Ti3Mo2N5 (R-3m)

The starting structure is that of TiN (Fm-3m), with 2/5 of the Ti replaced by Mo in one ordered arrangement.

We optimised the atoms and lattice with plane-wave PBEsol in VASP, keeping the symmetry. For comparison we relaxed it with the machine-learned potential PET-OMat-S.

Computing times, on virtual CPUs of a shared server
Method | k-points | One run
PBEsol (VASP) | 12×12×12 | 2.9 min on 6 CPUs
SCAN (VASP) | 12×12×12 | 3.3 min on 8 CPUs
PET-OMat-S | n/a | under 1 s on 1 CPU
One run is the wall time to compute the 10-atom cell from scratch, at fixed geometry with those k-points, plus any analysis of its bands, orbitals and charges, which differs between methods.

A machine-learned potential finds that this structure, once disturbed, distorts and gains at least 31 meV per atom. The density of states is a broadened average over interpolated bands, and can be 20% or more from the value at the Fermi level itself.

Property | PBEsol | PET-OMat-S
Formation energy (eV/atom) | −1.320 | −1.146
Volume per atom (Å³) | 9.51 | 9.78
Bulk modulus (GPa) | n/a | 294
Density of states at E_F (states/eV per atom) | 0.49 | n/a

It has no band gap in PBEsol, and the states at the Fermi level are mainly Ti d and Mo d.

At 0 K, PET-OMat-S finds it unstable, with imaginary vibration in a supercell of 40 atoms (down to 237i cm⁻¹).

{"space_group": "R-3m (No. 166, hexagonal axes)", "abc_angstrom": [2.974, 2.974, 37.242], "angles": [90, 90, 120], "sites": [["N", "6c", 0, 0, 0.3983], ["N", "6c", 0, 0, 0.1978], ["N", "3a", 0, 0, 0], ["Ti", "6c", 0, 0, 0.3014], ["Ti", "3b", 0, 0, 0.5], ["Mo", "6c", 0, 0, 0.1004]]}